Relaxed structures: TaNb3N4

Biaxial strain was applied to TaNb3N4 in the (001) plane. Positive strain is tensile. Indices refer to the conventional cell of the ordered crystal (Pmm2). On the hexagonal axes of the simpler crystal in which Nb and Ta aren't told apart, (001) is of the type {10-10}. The atoms and the rest of the lattice relaxed, so that the only stress is the imposed one.

TaNb3N4 (Pmm2), relaxed in PBE (VASP):
{"group": "Pmm2", "cell": {"a": 2.98, "b": 5.58, "c": 5.161}, "sites": [["N", "2g", 0, 0.25, 0.4979], ["N", "2h", 0.5, 0.2487, 0.0021], ["Nb", "1b", 0, 0.5, 0.8331], ["Nb", "1c", 0.5, 0, 0.6655], ["Nb", "1d", 0.5, 0.5, 0.3336], ["Ta", "1a", 0, 0, 0.1678]]}

TaNb3N4 (Pmm2), -1% biaxial strain in the (001) plane, relaxed in PBE (VASP):
{"group": "Pmm2", "cell": {"a": 2.95, "b": 5.525, "c": 5.195}, "sites": [["N", "2g", 0, 0.2499, 0.4981], ["N", "2h", 0.5, 0.2489, 0.0019], ["Nb", "1b", 0, 0.5, 0.8318], ["Nb", "1c", 0.5, 0, 0.6667], ["Nb", "1d", 0.5, 0.5, 0.3324], ["Ta", "1a", 0, 0, 0.1691]]}

TaNb3N4 (Pmm2), -2% biaxial strain in the (001) plane, relaxed in PBE (VASP):
{"group": "Pmm2", "cell": {"a": 2.92, "b": 5.469, "c": 5.229}, "sites": [["N", "2g", 0, 0.2499, 0.4983], ["N", "2h", 0.5, 0.249, 0.0017], ["Nb", "1b", 0, 0.5, 0.8305], ["Nb", "1c", 0.5, 0, 0.6679], ["Nb", "1d", 0.5, 0.5, 0.3311], ["Ta", "1a", 0, 0, 0.1705]]}

TaNb3N4 (Pmm2), -3% biaxial strain in the (001) plane, relaxed in PBE (VASP):
{"group": "Pmm2", "cell": {"a": 2.89, "b": 5.413, "c": 5.264}, "sites": [["N", "2g", 0, 0.2499, 0.4983], ["N", "2h", 0.5, 0.2491, 0.0016], ["Nb", "1b", 0, 0.5, 0.8293], ["Nb", "1c", 0.5, 0, 0.6692], ["Nb", "1d", 0.5, 0.5, 0.3299], ["Ta", "1a", 0, 0, 0.1718]]}

TaNb3N4 (Pmm2), -3% biaxial strain in the (001) plane, other dimensions held, relaxed in PBE (VASP):
{"group": "Pmm2", "cell": {"a": 2.89, "b": 5.413, "c": 5.161}, "sites": [["N", "2g", 0, 0.25, 0.4986], ["N", "2h", 0.5, 0.2492, 0.0014], ["Nb", "1b", 0, 0.5, 0.8302], ["Nb", "1c", 0.5, 0, 0.6684], ["Nb", "1d", 0.5, 0.5, 0.3309], ["Ta", "1a", 0, 0, 0.1706]]}
